Tetragonal Ho2NiGa10 from first principles

The starting structure is that of Ce2NiGa10 (I4/mmm), with Ce replaced by Ho.

Method
VASP relaxed the atoms and the lattice in PBE, with PBE PAW potentials (Ni_pv, Ga_d, Ho_3), a 520 eV cutoff, Gaussian smearing of 0.1 eV and 6×6×6 k-points along the computed cell's own vectors. The spins are collinear and spin–orbit coupling is left out, so no moment has an orbital part. An atom's moment is the part within a sphere round it, so the atoms' moments needn't add up to the cell's.

Computing times, on virtual CPUs of a shared Intel Xeon server
Method | k-points | Work | Runs | Total CPU time
PBE (VASP) | 6×6×6 | 1 cell of 13 atoms, relaxed | 8 | 8.2 h
A total includes any relaxation, mostly from another method's geometry, and further runs for band edges, spin states, other properties or references, whose cells and meshes can differ.

A machine-learned potential finds that the relaxed structure, once disturbed, distorts and gains about 10 meV per atom or more. The 4f electrons of Ho are frozen in the core, as in Ho³⁺, so no computed moment includes theirs. By Hund's rules the free ion has 10 μB, from spin and orbit together, and a crystal's field can lower that. The PBE formation energy is against the pure elements, each relaxed by the same method, and has no fitted corrections. In a test on known compounds, such values lay typically 0.05 eV per atom from measured enthalpies, and over 0.18 in one case of ten. It doesn't show whether the crystal is stable against other compounds.

Structure
The crystal is tetragonal, I4/mmm (No. 139), with a = 4.278 Å, c = 26.628 Å. These and the sites are of the conventional cell, and the computed one has 13 atoms.

Element | Site | Position | Spin moment in PBE, without the 4f electrons of Ho (μB)
Ni | 2b | 0, 0, 1/2 | 0.00
Ga | 4e | 0, 0, 0.1954 | 0.00
Ga | 4d | 0, 1/2, 1/4 | 0.00
Ga | 8g | 0, 1/2, 0.0485 | 0.00
Ga | 4e | 0, 0, 0.1049 | 0.00
Ho | 4e | 0, 0, 0.3645 | 0.00

Results
Property | Method and value
Net spin moment of the 13-atom cell, without the 4f electrons of Ho | PBE gives 0.00 μB
Formation energy | PBE gives −0.349 eV/atom
Volume | PBE gives 18.74 Å³ per atom

In PBE the state given has no atom with a moment of 0.1 μB or more, and no gap or one of under 0.1 eV. Its spins started with sizes of 1.5 μB on Ni. The crystal was first relaxed from a start with parallel spins, and two other patterns of signs were then tried at that geometry. Both ended with much the same moments as the first. An order that wasn't tried may lie lower. The relaxation kept the symmetry of the atoms and their starting spins. Any distortions of under 0.02 Å were then averaged out.